Trigonal Co2ZnGe2 from first principles

This crystal was modelled from Co2GaGe2 (P-3m1) by replacing Ga by Si, then replacing Si by Zn.

Method
Structure relaxed by r2SCAN in a DFT program. Relaxed separately: the hybrid HSE06, PBEsol and the machine-learned potential SevenNet-l3i5.

Computing times, on virtual CPUs of a shared AMD EPYC server
Method | k-points | One run
r2SCAN | 11×11×8 | 48 s on 1 CPU
PBEsol | 11×11×8 | 38 s on 1 CPU
r2SCAN (second run) | 11×11×8 | 34 s on 1 CPU
HSE06 | 9×9×7 | 42 s on 4 CPUs
HISS | 9×9×7 | 46 s on 4 CPUs
SevenNet-l3i5 | n/a | under 1 s on 1 CPU
One run is the wall time to compute the 5-atom cell from scratch, at fixed geometry with those k-points, plus any analysis of its bands, orbitals and charges, which differs between methods.

The properties listed below are for a state with no moment on Co. HSE06 tends to make a metal's bands too wide and its moments too large, so a GGA is often nearer to measurement. The density of states is a broadened average over interpolated bands, and can be 20% or more from the value at the Fermi level itself.

Properties
Formation energy (eV/atom): r2SCAN gives −0.023, HSE06 gives 0.119, PBEsol gives −0.196, SevenNet-l3i5 gives −0.191
Volume per atom (Å³): r2SCAN gives 13.20, HSE06 gives 13.13, PBEsol gives 13.12, SevenNet-l3i5 gives 13.84
Bulk modulus (GPa): HSE06 gives 162, PBEsol gives 157, SevenNet-l3i5 gives 131
Density of states at E_F (states/eV per atom): r2SCAN gives 0.61, HSE06 gives 0.40, PBEsol gives 0.67
Shear modulus (GPa): HSE06 gives 67, PBEsol gives 66, SevenNet-l3i5 gives 46
Debye temperature from elasticity (K): HSE06 gives 400, PBEsol gives 398, SevenNet-l3i5 gives 335
Highest phonon at Γ (cm⁻¹): r2SCAN gives 298, HSE06 gives 304, PBEsol gives 299, SevenNet-l3i5 gives 315

It has no band gap in r2SCAN, and the states at the Fermi level are mainly Co d. It has none in HSE06 or HISS either.

Stability
At 0 K, r2SCAN finds no imaginary vibration at the zone centre.

Structure
Trigonal, P-3m1 (No. 164), with a = 4.012 Å, c = 4.734 Å
Co 2d (1/3, 2/3, 0.164)
Zn 1a (0, 0, 0)
Ge 2d (2/3, 1/3, 0.339)